Relaxed structures: BaLa2PdO5

In BaLa2PdO5, one O atom in 20 (6-fold site) was replaced by P, Cl or Se. All runs used one cell of 36 atoms, in which the atoms and the lattice relaxed.

BaLa2PdO5 (P4/mbm), relaxed in PBEsol:
{"group": "P4/mbm", "cell": {"a": 6.824, "c": 5.881}, "sites": [["Ba", "2a", 0, 0, 0], ["La", "4h", 0.1744, 0.6744, 0.5], ["O", "2b", 0, 0, 0.5], ["O", "8k", 0.1425, 0.3575, 0.2444], ["Pd", "2d", 0, 0.5, 0]]}

P substituting for O (6-fold site) in BaLa2PdO5 (P4/mbm), 1 in 20, spin-polarized, relaxed in HSE06:
36
Lattice="6.8828 -0.0348 5.9546 -0.0348 6.8828 5.9546 -6.9836 -0.066 6.0712" pbc="T T T"
O -2.551 0.908 4.567
O 0.926 2.443 4.554
Pd 3.49 0.031 5.833
Ba -0.237 0.1 5.898
Ba -3.359 3.221 5.898
Pd -0.041 3.418 6.034
O 2.443 5.902 7.38
O -2.544 0.915 7.508
O 4.349 0.89 7.454
O 0.899 2.435 7.501
O -1.024 4.358 7.501
O -6.149 2.292 7.551
La 5.621 2.162 8.898
La -4.728 1.18 9.021
La 2.151 1.174 9.039
La -1.246 2.213 9.042
O 3.383 3.376 9.009
La 1.192 4.651 8.982
La -2.285 5.61 9.039
O -0.083 6.842 9.009
O -3.569 3.403 9.07
La -5.862 4.514 9.286
O 2.604 6.063 10.204
O 5.867 4.35 10.509
O -2.417 1.042 10.558
O 0.939 2.459 10.554
O -1 4.398 10.554
O -4.523 5.854 10.569
Pd -0.101 3.358 12.035
Pd -3.564 6.812 12.009
Ba -0.115 -0.029 12.075
Ba -3.488 3.344 12.075
P 2.215 5.674 13.07
O -1.201 4.193 13.506
La -2.314 5.614 14.976
O -0.09 6.772 15.025

P substituting for O (6-fold site) in BaLa2PdO5 (P4/mbm), 1 in 20, spin-polarized, relaxed in PBEsol:
36
Lattice="6.8367 -0.035 5.9125 -0.035 6.8367 5.9125 -6.9297 -0.058 6.0201" pbc="T T T"
O -2.523 0.912 4.519
O 0.919 2.402 4.524
Pd 3.46 0.024 5.8
Ba -0.229 0.088 5.858
Ba -3.348 3.207 5.858
Ba 6.823 0.034 5.961
Pd -0.043 3.393 5.985
Ba 3.47 3.387 5.961
O 2.424 5.86 7.331
O -2.508 0.927 7.444
O 4.335 0.899 7.391
O 0.906 2.412 7.436
O -1.024 4.342 7.436
O -6.066 2.304 7.49
La 5.588 2.152 8.839
O 3.37 3.359 8.918
La 1.176 4.611 8.904
O -0.077 6.805 8.918
La -4.688 1.168 8.955
La 2.145 1.159 8.966
La -1.228 2.207 8.966
O -3.53 3.38 9.021
La -2.277 5.581 8.966
La -5.83 4.478 9.208
O 2.553 5.989 10.153
O 5.803 4.32 10.436
O -2.404 1.032 10.469
O 0.953 2.449 10.475
O -0.986 4.389 10.475
O -4.495 5.813 10.489
Pd -0.075 3.36 11.944
Pd -3.53 6.777 11.914
P 2.195 5.631 12.999
O -1.167 4.206 13.403
La -2.303 5.585 14.867
O -0.091 6.743 14.934

P substituting for O (6-fold site) in BaLa2PdO5 (P4/mbm), 1 in 20, spin-polarized, relaxed in r2SCAN:
36
Lattice="6.9043 -0.0267 5.9794 -0.0267 6.9043 5.9794 -6.9902 -0.0593 6.0788" pbc="T T T"
O -2.549 0.917 4.567
O 0.933 2.439 4.572
Pd 3.501 0.036 5.858
Ba -0.231 0.095 5.922
Ba -3.37 3.234 5.922
Ba 6.894 0.035 6.031
Ba 3.501 3.428 6.031
Pd -0.034 3.432 6.053
O 2.457 5.922 7.418
O -2.531 0.935 7.518
O 4.385 0.919 7.467
O 0.923 2.448 7.521
O -1.017 4.388 7.521
O -6.127 2.319 7.567
La 5.648 2.182 8.931
La -4.723 1.187 9.043
O 3.404 3.397 9.03
La 1.2 4.666 9.015
O -0.068 6.87 9.03
La 2.173 1.184 9.069
La -1.234 2.231 9.063
O -3.561 3.421 9.096
La -2.281 5.639 9.069
La -5.867 4.529 9.304
O 2.603 6.068 10.258
O -2.42 1.045 10.566
O 0.956 2.469 10.587
O -0.997 4.421 10.587
O 5.878 4.372 10.551
O -4.528 5.869 10.611
Pd -3.555 6.842 12.045
Pd -0.084 3.381 12.071
P 2.245 5.711 13.136
O -1.173 4.243 13.547
La -2.306 5.646 15.023
O -0.071 6.809 15.075

Cl substituting for O (6-fold site) in BaLa2PdO5 (P4/mbm), 1 in 20, spin-polarized, relaxed in HSE06:
36
Lattice="6.8838 -0.0373 5.9837 -0.0373 6.8838 5.9837 -6.9803 -0.0591 6.0955" pbc="T T T"
O 0.932 2.448 4.589
O -2.487 0.973 4.661
Ba -0.217 0.103 5.918
Pd 3.517 0.056 5.869
Ba -3.358 3.244 5.918
Pd -0.049 3.412 6.066
O 2.396 5.857 7.309
O 0.887 2.399 7.515
O -1.061 4.348 7.515
O -2.577 0.884 7.565
O -6.131 2.325 7.583
O 4.291 0.83 7.71
La 5.626 2.165 8.965
La 1.201 4.662 8.961
La -4.721 1.179 9.069
La 2.161 1.201 9.079
La -1.242 2.219 9.072
O -3.585 3.423 9.141
O 3.385 3.373 9.051
La -2.259 5.621 9.079
O -0.088 6.846 9.051
La -5.873 4.509 9.39
O 2.571 6.031 10.158
O -4.453 5.928 10.493
O -2.367 1.093 10.589
O 0.952 2.469 10.609
O -0.991 4.413 10.609
O 5.872 4.355 10.573
Pd -3.555 6.827 12.038
Ba -0.135 0.01 12.101
Ba -3.451 3.325 12.101
Pd -0.097 3.363 12.089
Cl 2.105 5.566 13.141
O -1.173 4.214 13.567
La -2.319 5.624 15.052
O -0.075 6.759 15.125

Cl substituting for O (6-fold site) in BaLa2PdO5 (P4/mbm), 1 in 20, spin-polarized, relaxed in PBEsol:
36
Lattice="6.8389 -0.0188 5.9461 -0.0188 6.8389 5.9461 -6.9114 -0.0537 6.0304" pbc="T T T"
O -2.468 0.961 4.575
O 0.929 2.397 4.561
Pd 3.488 0.059 5.835
Ba -0.195 0.085 5.874
Ba -3.344 3.234 5.874
Pd -3.47 -0.041 5.998
Pd -0.038 3.391 6.016
O 2.421 5.849 7.31
O 0.922 2.393 7.448
O -1.036 4.351 7.448
O -2.506 0.923 7.469
O -6.02 2.337 7.51
O 4.315 0.887 7.582
La 5.609 2.18 8.903
La 1.2 4.629 8.901
La -4.657 1.168 8.993
La 2.17 1.198 9.003
La -1.209 2.22 8.984
O 3.38 3.369 8.966
La -2.231 5.599 9.003
O -0.06 6.808 8.966
O -3.524 3.411 9.066
La -5.811 4.476 9.316
O 2.531 5.96 10.155
O -2.362 1.067 10.46
O 0.97 2.457 10.522
O 5.807 4.339 10.507
O -0.972 4.399 10.522
O -4.417 5.87 10.451
Ba -0.119 0.029 12.011
Ba -3.4 3.31 12.011
Pd -0.061 3.367 11.991
Cl 2.136 5.565 13.085
O -1.111 4.247 13.456
La -2.279 5.611 14.939
O -0.037 6.743 15.012

Cl substituting for O (6-fold site) in BaLa2PdO5 (P4/mbm), 1 in 20, spin-polarized, relaxed in r2SCAN:
36
Lattice="6.903 -0.0266 6.0084 -0.0266 6.903 6.0084 -6.9814 -0.0518 6.0995" pbc="T T T"
O -2.495 0.97 4.639
O 0.938 2.436 4.608
Ba -0.207 0.094 5.945
Pd 3.53 0.065 5.886
Ba -3.371 3.258 5.945
Pd -0.04 3.425 6.083
O 2.426 5.891 7.371
O 0.919 2.416 7.532
O -1.049 4.384 7.532
O -2.548 0.917 7.558
O -6.095 2.357 7.595
O 4.337 0.873 7.693
La 5.653 2.188 8.993
La 1.209 4.674 9.002
La -4.709 1.183 9.089
La 2.183 1.21 9.106
La -1.228 2.237 9.088
O 3.407 3.394 9.067
La -2.255 5.648 9.106
O -0.071 6.872 9.067
O -3.568 3.442 9.16
La -5.874 4.521 9.413
O 2.562 6.026 10.235
O -2.38 1.085 10.575
O 0.972 2.479 10.638
O -0.985 4.437 10.638
O 5.874 4.376 10.616
O -4.465 5.929 10.552
Ba -0.117 0.013 12.141
Ba -3.451 3.347 12.141
Pd -0.073 3.392 12.122
Pd -3.539 6.855 12.072
Cl 2.147 5.612 13.214
O -1.134 4.272 13.604
La -2.308 5.659 15.097
O -0.05 6.8 15.168

Se substituting for O (6-fold site) in BaLa2PdO5 (P4/mbm), 1 in 20, relaxed in HSE06:
36
Lattice="6.8799 -0.0799 5.9327 -0.0799 6.8799 5.9327 -7.0295 -0.0697 6.1056" pbc="T T T"
O -2.586 0.894 4.564
O 0.892 2.436 4.551
Pd 3.512 0.032 5.779
Ba -0.278 0.121 5.882
Ba -3.359 3.202 5.882
Pd -0.083 3.396 6.037
O 2.394 5.874 7.314
O 4.327 0.847 7.425
O -2.593 0.887 7.535
O 0.83 2.387 7.504
O -1.092 4.31 7.504
O -6.215 2.298 7.582
La 5.583 2.103 8.863
La 1.158 4.638 8.948
La 2.09 1.135 9.031
La -4.777 1.179 9.035
O 3.341 3.331 8.988
La -2.345 5.569 9.031
O -0.148 6.821 8.988
La -1.292 2.188 9.081
O -3.615 3.352 9.19
La -5.951 4.488 9.347
O 2.596 6.075 10.118
O 5.836 4.292 10.484
O -4.582 5.858 10.524
O -2.439 1.041 10.619
O 0.912 2.451 10.551
O -1.029 4.392 10.551
Pd -0.153 3.327 12.037
Pd -3.645 6.795 11.991
Ba -0.177 -0.058 12.068
Ba -3.538 3.303 12.068
Se 2.09 5.569 13.016
O -1.262 4.145 13.515
La -2.381 5.582 14.967
O -0.208 6.745 15.122

Se substituting for O (6-fold site) in BaLa2PdO5 (P4/mbm), 1 in 20, relaxed in PBEsol:
36
Lattice="6.8337 -0.0715 5.9012 -0.0715 6.8337 5.9012 -6.9683 -0.063 6.0568" pbc="T T T"
O -2.558 0.895 4.516
O 0.886 2.392 4.527
Pd 3.483 0.03 5.75
Ba -0.268 0.112 5.846
Ba -3.341 3.184 5.846
Pd -0.079 3.374 5.996
O 2.392 5.845 7.292
O 4.316 0.864 7.368
O 0.849 2.372 7.448
O -1.08 4.301 7.448
O -2.544 0.909 7.472
O -6.125 2.305 7.527
La 5.554 2.102 8.818
O 3.332 3.32 8.916
La 1.151 4.603 8.886
O -0.133 6.784 8.916
La 2.09 1.128 8.973
La -4.726 1.17 8.977
La -1.267 2.186 9.014
La -2.324 5.543 8.973
O -3.572 3.343 9.131
La -5.903 4.455 9.288
O 2.551 6.004 10.088
O 5.774 4.267 10.429
O -2.421 1.032 10.522
O 0.927 2.439 10.487
O -1.013 4.379 10.487
O -4.546 5.812 10.476
Pd -3.595 6.763 11.916
Ba -0.163 -0.042 11.993
Ba -3.494 3.29 11.993
Pd -0.127 3.325 11.96
Se 2.084 5.536 12.962
O -1.219 4.161 13.428
La -2.354 5.561 14.879
O -0.182 6.715 15.032

Se substituting for O (6-fold site) in BaLa2PdO5 (P4/mbm), 1 in 20, relaxed in r2SCAN:
36
Lattice="6.8996 -0.0758 5.9557 -0.0758 6.8996 5.9557 -7.0384 -0.0631 6.1163" pbc="T T T"
O -2.588 0.9 4.563
O 0.897 2.431 4.568
Pd 3.521 0.033 5.799
Ba -0.278 0.118 5.91
Ba -3.37 3.21 5.91
Pd -0.078 3.409 6.055
O 4.355 0.867 7.44
O 2.405 5.893 7.352
O -2.581 0.907 7.546
O 0.851 2.399 7.523
O -1.089 4.339 7.523
O -6.198 2.323 7.601
La 5.605 2.117 8.896
O 3.359 3.347 9.006
La 1.162 4.65 8.98
O -0.141 6.847 9.006
La 2.106 1.142 9.06
La -4.775 1.185 9.06
La -1.284 2.204 9.107
La -2.346 5.594 9.06
O -3.609 3.369 9.21
La -5.961 4.502 9.37
O 2.591 6.079 10.166
O 5.843 4.309 10.524
O -2.443 1.045 10.628
O 0.928 2.461 10.585
O -1.026 4.416 10.585
O -4.594 5.869 10.568
Pd -3.642 6.821 12.027
Ba -0.166 -0.059 12.11
Ba -3.547 3.321 12.11
Pd -0.14 3.348 12.073
Se 2.107 5.595 13.071
O -1.24 4.189 13.556
La -2.378 5.612 15.016
O -0.194 6.778 15.166
